Relaxed structures: Al7As5Sb2

In Al7As5Sb2, every Al atom was replaced by Ga or In. Each began in the structure of Al7As5Sb2, and the atoms and the lattice relaxed within its symmetry.

Al7As5Sb2 (I-4m2), relaxed in PBEsol (our DFT code):
{"group": "I-4m2", "cell": {"a": 4.115, "c": 40.594}, "sites": [["Al", "2b", 0, 0, 0.5], ["Al", "4e", 0, 0, 0.068], ["Al", "4e", 0, 0, 0.2158], ["Al", "4e", 0, 0, 0.3638], ["As", "2c", 0, 0.5, 0.25], ["As", "4f", 0, 0.5, 0.102], ["As", "4f", 0, 0.5, 0.534], ["Sb", "4f", 0, 0.5, 0.676]]}

Al7As5Sb2 (I-4m2), relaxed in AM05 (VASP):
{"group": "I-4m2", "cell": {"a": 4.125, "c": 40.717}, "sites": [["Al", "2b", 0, 0, 0.5], ["Al", "4e", 0, 0, 0.068], ["Al", "4e", 0, 0, 0.2158], ["Al", "4e", 0, 0, 0.3639], ["As", "2c", 0, 0.5, 0.25], ["As", "4f", 0, 0.5, 0.102], ["As", "4f", 0, 0.5, 0.534], ["Sb", "4f", 0, 0.5, 0.676]]}

Ga7As5Sb2 (I-4m2), relaxed in PBEsol (our DFT code):
{"group": "I-4m2", "cell": {"a": 4.102, "c": 40.405}, "sites": [["As", "2c", 0, 0.5, 0.25], ["As", "4f", 0, 0.5, 0.1026], ["As", "4f", 0, 0.5, 0.5342], ["Ga", "2b", 0, 0, 0.5], ["Ga", "4e", 0, 0, 0.0684], ["Ga", "4e", 0, 0, 0.2157], ["Ga", "4e", 0, 0, 0.3632], ["Sb", "4f", 0, 0.5, 0.6763]]}

In7As5Sb2 (I-4m2), relaxed in PBEsol (our DFT code):
{"group": "I-4m2", "cell": {"a": 4.41, "c": 43.154}, "sites": [["As", "2c", 0, 0.5, 0.25], ["As", "4f", 0, 0.5, 0.1026], ["As", "4f", 0, 0.5, 0.5342], ["In", "2b", 0, 0, 0.5], ["In", "4e", 0, 0, 0.0684], ["In", "4e", 0, 0, 0.2156], ["In", "4e", 0, 0, 0.3631], ["Sb", "4f", 0, 0.5, 0.6763]]}

In7As5Sb2 (I-4m2), relaxed in AM05 (VASP):
{"group": "I-4m2", "cell": {"a": 4.421, "c": 43.323}, "sites": [["As", "2c", 0, 0.5, 0.25], ["As", "4f", 0, 0.5, 0.1027], ["As", "4f", 0, 0.5, 0.5342], ["In", "2b", 0, 0, 0.5], ["In", "4e", 0, 0, 0.0684], ["In", "4e", 0, 0, 0.2156], ["In", "4e", 0, 0, 0.363], ["Sb", "4f", 0, 0.5, 0.6763]]}

Ga7As5Sb2 (I-4m2), held on the lattice of Al7As5Sb2, relaxed in r2SCAN (our DFT code):
{"group": "I-4m2", "cell": {"a": 4.119, "c": 40.692}, "sites": [["As", "2c", 0, 0.5, 0.25], ["As", "4f", 0, 0.5, 0.1026], ["As", "4f", 0, 0.5, 0.5342], ["Ga", "2b", 0, 0, 0.5], ["Ga", "4e", 0, 0, 0.0683], ["Ga", "4e", 0, 0, 0.2157], ["Ga", "4e", 0, 0, 0.3631], ["Sb", "4f", 0, 0.5, 0.6763]]}

Ga7As5Sb2 (I-4m2), held on the lattice of Al7As5Sb2, relaxed in PBEsol (our DFT code):
{"group": "I-4m2", "cell": {"a": 4.115, "c": 40.594}, "sites": [["As", "2c", 0, 0.5, 0.25], ["As", "4f", 0, 0.5, 0.1026], ["As", "4f", 0, 0.5, 0.5342], ["Ga", "2b", 0, 0, 0.5], ["Ga", "4e", 0, 0, 0.0684], ["Ga", "4e", 0, 0, 0.2157], ["Ga", "4e", 0, 0, 0.3631], ["Sb", "4f", 0, 0.5, 0.6763]]}
